Trigonal La4Sc from first principles

The starting structure is a calculated one from the Alexandria database (agm005544066).

Method
Structure relaxed by r2SCAN in our DFT code. Relaxed separately: the hybrid HSE06 (our DFT code), PBEsol (our DFT code) and the machine-learned potential PET-MAD-S 1.6.

Computing times, on virtual CPUs of a shared AMD EPYC server
Method | k-points | One run
r2SCAN (our DFT code) | 12×12×12 | 2.8 min on 1 CPU
PBEsol (our DFT code) | 12×12×12 | 87 s on 1 CPU
r2SCAN+SOC (our DFT code) | 12×12×12 | 4.4 min on 2 CPUs
rMS-RPBEl (VASP) | 12×12×12 | not given
HSE03 (our DFT code) | 10×10×10 | 50 s on 16 CPUs
HSE06 (our DFT code) | 10×10×10 | 46 s on 16 CPUs
PET-MAD-S 1.6 | n/a | under 1 s on 1 CPU
One run is the wall time to compute the 5-atom cell from scratch, at fixed geometry with those k-points, plus any analysis of its bands, orbitals and charges, which differs between methods.

HSE06 tends to make a metal's bands too wide and its moments too large, so a GGA is often nearer to measurement. The density of states is a broadened average over interpolated bands, and can be 20% or more from the value at the Fermi level itself.

Structure
The crystal is trigonal (R-3m). Its primitive cell in JSON:
{"lattice_angstrom": [[3.6609, 0.0, 0.0], [-1.8305, -3.1704, 0.0], [0.0, 2.1136, -14.7697]], "species": ["Sc", "La", "La", "La", "La"], "fractional": [[0.0, 0.0, 0.0], [0.7984, 0.5969, 0.3953], [0.2016, 0.4031, 0.6047], [0.6055, 0.211, 0.8165], [0.3945, 0.789, 0.1835]]}

Properties
Property | r2SCAN | HSE06 | PBEsol | PET-MAD-S 1.6
Formation energy (eV/atom) | 0.046 | 0.052 | 0.040 | 0.065
Volume per atom (Å³) | 34.29 | 35.64 | 31.60 | 33.86
Bulk modulus (GPa) | n/a | n/a | 30 | n/a
Density of states at E_F (states/eV per atom) | 1.50 | 1.12 | 1.68 | n/a
Shear modulus (GPa) | n/a | n/a | 18 | n/a
Debye temperature from elasticity (K) | n/a | n/a | 177 | n/a
Highest phonon at Γ (cm⁻¹) | 148 | n/a | 150 | 122

It has no band gap in r2SCAN. It has none in HSE03 or HSE06 either.

Stability
At 0 K, r2SCAN finds no imaginary vibration at the zone centre, though PET-MAD-S 1.6 finds a vibration that is very soft or unstable. In r2SCAN it is unstable against its elements.